Orthorhombic CsRbCa2Y2Te6 from first principles

CsRbCa2Y2Te6 was built from CsCaYTe3 (Cmcm; itself made from CsLaZnTe3 by substitution) by making a 1 + 1 superlattice of Cs and Rb (001) planes (on the ordered crystal's own axes).

The geometry is from PBE (Quantum ESPRESSO, 40 Ry cutoff) under symmetry constraints. Single-point runs followed with the hybrid r2SCANh (VASP). Values from the machine-learned potential MACE-MPA-0 follow a separate relaxation.

Computing times, on virtual CPUs of a shared server
Method | k-points | One run
PBE (Quantum ESPRESSO) | 5×5×2 | 2.1 min on 8 CPUs
revTPSS (VASP) | 5×5×2 | not given
r2SCANh (VASP) | 3×3×1 | not given
MACE-MPA-0 | n/a | under 1 s on 1 CPU
One run is the wall time to compute the 12-atom cell from scratch, at fixed geometry with those k-points, plus any analysis of its bands, orbitals and charges, which differs between methods.

The r2SCANh k-mesh misses a band edge, which was reached by a step of 0.25 eV along the PBE bands. Spin-orbit coupling is left out of the properties listed below, though the crystal holds Te.

The crystal is orthorhombic (Amm2). Its primitive cell in extended XYZ format, in Å:
12
Lattice="1.2491 -4.5753 0 -7.6124 -4.5364 0 0 0 -12.2354" pbc="T T T"
Ca -0.041 -2.469 -3.059
Ca -6.379 -6.658 -9.177
Y -7.602 -4.533 -6.124
Y -7.602 -4.533 -12.229
Te -6.559 -4.249 -3.059
Te -4.989 -6.278 -11.776
Te -4.989 -6.278 -6.577
Te 0.136 -4.879 -9.177
Te -1.351 -2.827 -5.705
Te -1.351 -2.827 -0.413
Rb -3.306 -3.361 -9.177
Cs -3.009 -5.738 -3.059

Method | Band gap (eV) | Formation energy (eV/atom) | Volume per atom (Å³) | Bulk modulus (GPa)
PBE | 1.43 | −1.336 | 41.29 | n/a
r2SCANh | 2.34 | n/a | n/a | n/a
MACE-MPA-0 | n/a | −1.352 | 40.71 | 16

In PBE the gap is indirect; the valence edge is mainly Te p; the conduction edge is mainly Y d.

At 0 K, MACE-MPA-0 finds no imaginary vibration in a supercell of 48 atoms.